Relaxed structures: ZrVTe8

A uniaxial stress strained ZrVTe8 along [110]. Positive strain is tensile. The atoms and the rest of the lattice relaxed, so that the only stress is the imposed one.

ZrVTe8 (P422), -1% uniaxial strain along [110], spin-polarized, relaxed in PBEsol (VASP):
{"group": "C222", "cell": {"a": 9.006, "b": 9.114, "c": 6.907}, "sites": [["Te", "8l", 0.09, 0.2356, 0.7355], ["Te", "8l", 0.238, 0.0905, 0.2649], ["V", "2d", 0, 0, 0.5], ["Zr", "2a", 0, 0, 0]]}

ZrVTe8 (P422), -0.5% uniaxial strain along [110], spin-polarized, relaxed in PBEsol (VASP):
{"group": "C222", "cell": {"a": 9.051, "b": 9.105, "c": 6.899}, "sites": [["Te", "8l", 0.0903, 0.2359, 0.7355], ["Te", "8l", 0.2371, 0.0906, 0.2647], ["V", "2d", 0, 0, 0.5], ["Zr", "2a", 0, 0, 0]]}

ZrVTe8 (P422), +0.5% uniaxial strain along [110], spin-polarized, relaxed in PBEsol (VASP):
{"group": "C222", "cell": {"a": 9.089, "b": 9.142, "c": 6.881}, "sites": [["Te", "8l", 0.0907, 0.2352, 0.7355], ["Te", "8l", 0.2363, 0.091, 0.2647], ["V", "2d", 0, 0, 0.5], ["Zr", "2a", 0, 0, 0]]}

ZrVTe8 (P422), +1% uniaxial strain along [110], spin-polarized, relaxed in PBEsol (VASP):
{"group": "C222", "cell": {"a": 9.084, "b": 9.187, "c": 6.869}, "sites": [["Te", "8l", 0.0908, 0.2343, 0.7356], ["Te", "8l", 0.2365, 0.0913, 0.2648], ["V", "2d", 0, 0, 0.5], ["Zr", "2a", 0, 0, 0]]}

ZrVTe8 (P422), +1% uniaxial strain along [110], other dimensions held, spin-polarized, relaxed in PBEsol (VASP):
{"group": "C222", "cell": {"a": 9.096, "b": 9.187, "c": 6.891}, "sites": [["Te", "8l", 0.0909, 0.234, 0.7356], ["Te", "8l", 0.236, 0.0913, 0.2648], ["V", "2d", 0, 0, 0.5], ["Zr", "2a", 0, 0, 0]]}
